Relaxed structures: MgAl2O4

In MgAl2O4, every Al atom was replaced by Ga or In. Each began in the structure of MgAl2O4, and the atoms and the lattice relaxed within its symmetry.

MgAl2O4 (Cmcm), relaxed in HSE06 (our DFT code):
{"group": "Cmcm", "cell": {"a": 2.772, "b": 9.158, "c": 9.359}, "sites": [["Al", "8f", 0, 0.3655, 0.573], ["Mg", "4c", 0, 0.111, 0.75], ["O", "4a", 0, 0, 0], ["O", "4c", 0, 0.4516, 0.75], ["O", "8f", 0, 0.2699, 0.11]]}

MgAl2O4 (Cmcm), relaxed in SG4 (VASP):
{"group": "Cmcm", "cell": {"a": 2.78, "b": 9.18, "c": 9.37}, "sites": [["Al", "8f", 0, 0.3656, 0.5731], ["Mg", "4c", 0, 0.1112, 0.75], ["O", "4a", 0, 0, 0], ["O", "4c", 0, 0.4517, 0.75], ["O", "8f", 0, 0.2706, 0.1104]]}

MgAl2O4 (Cmcm), relaxed in r2SCAN+D4 (our DFT code):
{"group": "Cmcm", "cell": {"a": 2.768, "b": 9.147, "c": 9.348}, "sites": [["Al", "8f", 0, 0.3657, 0.5731], ["Mg", "4c", 0, 0.1115, 0.75], ["O", "4a", 0, 0, 0], ["O", "4c", 0, 0.4519, 0.75], ["O", "8f", 0, 0.27, 0.1103]]}

MgAl2O4 (Cmcm), relaxed in r2SCAN0 (our DFT code):
{"group": "Cmcm", "cell": {"a": 2.756, "b": 9.105, "c": 9.309}, "sites": [["Al", "8f", 0, 0.3656, 0.573], ["Mg", "4c", 0, 0.1115, 0.75], ["O", "4a", 0, 0, 0], ["O", "4c", 0, 0.4517, 0.75], ["O", "8f", 0, 0.2698, 0.1101]]}

MgGa2O4 (Cmcm), relaxed in HSE06 (our DFT code):
{"group": "Cmcm", "cell": {"a": 2.872, "b": 9.515, "c": 9.586}, "sites": [["Ga", "8f", 0, 0.3656, 0.574], ["Mg", "4c", 0, 0.1096, 0.75], ["O", "4a", 0, 0, 0], ["O", "4c", 0, 0.4588, 0.75], ["O", "8f", 0, 0.2733, 0.1129]]}

MgGa2O4 (Cmcm), relaxed in PBEsol (our DFT code):
{"group": "Cmcm", "cell": {"a": 2.885, "b": 9.551, "c": 9.584}, "sites": [["Ga", "8f", 0, 0.3654, 0.574], ["Mg", "4c", 0, 0.1094, 0.75], ["O", "4a", 0, 0, 0], ["O", "4c", 0, 0.4587, 0.75], ["O", "8f", 0, 0.2742, 0.1134]]}

MgGa2O4 (Cmcm), relaxed in SG4 (VASP):
{"group": "Cmcm", "cell": {"a": 2.884, "b": 9.553, "c": 9.577}, "sites": [["Ga", "8f", 0, 0.3654, 0.5741], ["Mg", "4c", 0, 0.1094, 0.75], ["O", "4a", 0, 0, 0], ["O", "4c", 0, 0.4589, 0.75], ["O", "8f", 0, 0.2747, 0.1137]]}

MgGa2O4 (Cmcm), relaxed in r2SCAN+D4 (our DFT code):
{"group": "Cmcm", "cell": {"a": 2.865, "b": 9.494, "c": 9.562}, "sites": [["Ga", "8f", 0, 0.3658, 0.5741], ["Mg", "4c", 0, 0.1104, 0.75], ["O", "4a", 0, 0, 0], ["O", "4c", 0, 0.459, 0.75], ["O", "8f", 0, 0.2737, 0.1134]]}

MgGa2O4 (Cmcm), relaxed in r2SCAN0 (our DFT code):
{"group": "Cmcm", "cell": {"a": 2.849, "b": 9.442, "c": 9.529}, "sites": [["Ga", "8f", 0, 0.3659, 0.574], ["Mg", "4c", 0, 0.1106, 0.75], ["O", "4a", 0, 0, 0], ["O", "4c", 0, 0.4586, 0.75], ["O", "8f", 0, 0.273, 0.1129]]}

MgIn2O4 (Cmcm), unstable to distortion according to a learned potential, relaxed in HSE06 (our DFT code):
{"group": "Cmcm", "cell": {"a": 3.069, "b": 10.299, "c": 10.282}, "sites": [["In", "8f", 0, 0.3674, 0.5762], ["Mg", "4c", 0, 0.1098, 0.75], ["O", "4a", 0, 0, 0], ["O", "4c", 0, 0.4764, 0.75], ["O", "8f", 0, 0.2762, 0.118]]}

MgIn2O4 (Cmcm), unstable to distortion according to a learned potential, relaxed in PBEsol (our DFT code):
{"group": "Cmcm", "cell": {"a": 3.077, "b": 10.334, "c": 10.261}, "sites": [["In", "8f", 0, 0.3671, 0.5763], ["Mg", "4c", 0, 0.1102, 0.75], ["O", "4a", 0, 0, 0], ["O", "4c", 0, 0.4767, 0.75], ["O", "8f", 0, 0.2777, 0.119]]}

MgIn2O4 (Cmcm), unstable to distortion according to a learned potential, relaxed in SG4 (VASP):
{"group": "Cmcm", "cell": {"a": 3.076, "b": 10.341, "c": 10.263}, "sites": [["In", "8f", 0, 0.3671, 0.5763], ["Mg", "4c", 0, 0.1101, 0.75], ["O", "4a", 0, 0, 0], ["O", "4c", 0, 0.477, 0.75], ["O", "8f", 0, 0.2781, 0.1194]]}

MgIn2O4 (Cmcm), unstable to distortion according to a learned potential, relaxed in r2SCAN0 (our DFT code):
{"group": "Cmcm", "cell": {"a": 3.048, "b": 10.237, "c": 10.222}, "sites": [["In", "8f", 0, 0.3676, 0.5762], ["Mg", "4c", 0, 0.1109, 0.75], ["O", "4a", 0, 0, 0], ["O", "4c", 0, 0.4763, 0.75], ["O", "8f", 0, 0.2762, 0.1181]]}

MgGa2O4 (Cmcm), held on the lattice of MgAl2O4, relaxed in HSE06 (our DFT code):
{"group": "Cmcm", "cell": {"a": 2.772, "b": 9.158, "c": 9.359}, "sites": [["Ga", "8f", 0, 0.3664, 0.5746], ["Mg", "4c", 0, 0.1134, 0.75], ["O", "4a", 0, 0, 0], ["O", "4c", 0, 0.4598, 0.75], ["O", "8f", 0, 0.2757, 0.1151]]}

MgGa2O4 (Cmcm), held on the lattice of MgAl2O4, relaxed in PBEsol (our DFT code):
{"group": "Cmcm", "cell": {"a": 2.784, "b": 9.194, "c": 9.383}, "sites": [["Ga", "8f", 0, 0.3661, 0.5746], ["Mg", "4c", 0, 0.1131, 0.75], ["O", "4a", 0, 0, 0], ["O", "4c", 0, 0.4597, 0.75], ["O", "8f", 0, 0.2765, 0.1155]]}

MgGa2O4 (Cmcm), held on the lattice of MgAl2O4, relaxed in SG4 (VASP):
{"group": "Cmcm", "cell": {"a": 2.78, "b": 9.18, "c": 9.37}, "sites": [["Ga", "8f", 0, 0.3661, 0.5748], ["Mg", "4c", 0, 0.1131, 0.75], ["O", "4a", 0, 0, 0], ["O", "4c", 0, 0.4598, 0.75], ["O", "8f", 0, 0.277, 0.1158]]}

MgGa2O4 (Cmcm), held on the lattice of MgAl2O4, relaxed in r2SCAN+D4 (our DFT code):
{"group": "Cmcm", "cell": {"a": 2.768, "b": 9.147, "c": 9.348}, "sites": [["Ga", "8f", 0, 0.3664, 0.5746], ["Mg", "4c", 0, 0.1138, 0.75], ["O", "4a", 0, 0, 0], ["O", "4c", 0, 0.4599, 0.75], ["O", "8f", 0, 0.276, 0.1154]]}

MgGa2O4 (Cmcm), held on the lattice of MgAl2O4, relaxed in r2SCAN0 (our DFT code):
{"group": "Cmcm", "cell": {"a": 2.756, "b": 9.105, "c": 9.309}, "sites": [["Ga", "8f", 0, 0.3665, 0.5745], ["Mg", "4c", 0, 0.1139, 0.75], ["O", "4a", 0, 0, 0], ["O", "4c", 0, 0.4596, 0.75], ["O", "8f", 0, 0.2754, 0.115]]}
